Relaxed structures: YSc3InN5

In YSc3InN5, one N atom in 25 (next to 2 Sc and 4 Y) was replaced by C or Ge. All runs used one cell of 50 atoms, in which the atoms and the lattice relaxed.

C substituting for N (next to 2 Sc and 4 Y) in YSc3InN5 (I4mm), 1 in 25, spin-polarized, relaxed in PBEsol:
{"group": "I4", "cell": {"a": 7.289, "c": 22.969}, "sites": [["C", "2a", 0, 0, 0.701], ["In", "2a", 0, 0, 0.9983], ["In", "8c", 0.1, 0.7002, 0.4983], ["N", "2a", 0, 0, 0.0986], ["N", "2a", 0, 0, 0.3047], ["N", "2a", 0, 0, 0.4984], ["N", "2a", 0, 0, 0.8982], ["N", "8c", 0.1003, 0.7, 0.999], ["N", "8c", 0.1003, 0.7, 0.3979], ["N", "8c", 0.1004, 0.6994, 0.2014], ["N", "8c", 0.1007, 0.6981, 0.8052], ["N", "8c", 0.1007, 0.6982, 0.5982], ["Sc", "2a", 0, 0, 0.3997], ["Sc", "2a", 0, 0, 0.5965], ["Sc", "2a", 0, 0, 0.804], ["Sc", "8c", 0.1, 0.7, 0.8996], ["Sc", "8c", 0.1005, 0.6997, 0.0956], ["Sc", "8c", 0.1005, 0.6996, 0.3041], ["Y", "2a", 0, 0, 0.2007], ["Y", "8c", 0.1019, 0.6962, 0.7006]]}

Ge substituting for N (next to 2 Sc and 4 Y) in YSc3InN5 (I4mm), 1 in 25, relaxed in PBEsol:
{"group": "I4", "cell": {"a": 7.362, "c": 23.065}, "sites": [["Ge", "2a", 0, 0, 0.7009], ["In", "2a", 0, 0, 0.9987], ["In", "8c", 0.1009, 0.6981, 0.4975], ["N", "2a", 0, 0, 0.0983], ["N", "2a", 0, 0, 0.3048], ["N", "2a", 0, 0, 0.4963], ["N", "2a", 0, 0, 0.9008], ["N", "8c", 0.1002, 0.7001, 0.3984], ["N", "8c", 0.1013, 0.6956, 0.8067], ["N", "8c", 0.1015, 0.6959, 0.597], ["N", "8c", 0.1017, 0.6997, 0.999], ["N", "8c", 0.1057, 0.7005, 0.2019], ["Sc", "2a", 0, 0, 0.3989], ["Sc", "2a", 0, 0, 0.589], ["Sc", "2a", 0, 0, 0.8109], ["Sc", "8c", 0.1017, 0.6972, 0.9001], ["Sc", "8c", 0.1039, 0.6998, 0.0941], ["Sc", "8c", 0.1039, 0.6991, 0.3051], ["Y", "2a", 0, 0, 0.2009], ["Y", "8c", 0.1099, 0.6781, 0.7004]]}
